Relaxed structures: Fe7Ru

In Fe7Ru, one Fe atom in 21 (site 3 of 3) was replaced by Mn, Cu or Mo. All runs used one cell of 24 atoms, in which the atoms and the lattice relaxed.

Cu substituting for Fe (site 3 of 3) in Fe7Ru (P-6m2), 1 in 21, spin-polarized, relaxed in r2SCAN (doubtful):
{"group": "R32", "cell": {"a": 8.871, "c": 13.222}, "sites": [["Cu", "3a", 0, 0, 0], ["Fe", "6c", 0, 0, 0.3299], ["Fe", "9d", 0, 0.4875, 0], ["Fe", "9e", 0, 0.1645, 0.5], ["Fe", "18f", 0.0009, 0.1669, 0.1641], ["Fe", "18f", 0.0043, 0.5062, 0.3335], ["Ru", "9e", 0, 0.6664, 0.5]]}

Cu substituting for Fe (site 3 of 3) in Fe7Ru (P-6m2), 1 in 21, spin-polarized, relaxed in PBEsol (doubtful):
{"group": "R32", "cell": {"a": 8.583, "c": 11.801}, "sites": [["Cu", "3a", 0, 0, 0], ["Fe", "6c", 0, 0, 0.3339], ["Fe", "9d", 0, 0.4938, 0], ["Fe", "9e", 0, 0.1677, 0.5], ["Fe", "18f", 0.0001, 0.1689, 0.8302], ["Fe", "18f", 0.0026, 0.4949, 0.3329], ["Ru", "9e", 0, 0.6668, 0.5]]}

Mo substituting for Fe (site 3 of 3) in Fe7Ru (P-6m2), 1 in 21, relaxed in r2SCAN (doubtful):
{"group": "R32", "cell": {"a": 8.632, "c": 11.824}, "sites": [["Fe", "6c", 0, 0, 0.3326], ["Fe", "9d", 0, 0.496, 0], ["Fe", "9e", 0, 0.1654, 0.5], ["Fe", "18f", 0.0001, 0.1704, 0.1703], ["Fe", "18f", 0.0053, 0.4966, 0.3322], ["Mo", "3a", 0, 0, 0], ["Ru", "9e", 0, 0.6655, 0.5]]}

Mo substituting for Fe (site 3 of 3) in Fe7Ru (P-6m2), 1 in 21, relaxed in PBEsol (doubtful):
{"group": "R32", "cell": {"a": 8.609, "c": 11.801}, "sites": [["Fe", "6c", 0, 0, 0.3325], ["Fe", "9d", 0, 0.496, 0], ["Fe", "9e", 0, 0.1653, 0.5], ["Fe", "18f", 0.0002, 0.1703, 0.17], ["Fe", "18f", 0.0053, 0.4969, 0.3324], ["Mo", "3a", 0, 0, 0], ["Ru", "9e", 0, 0.6656, 0.5]]}
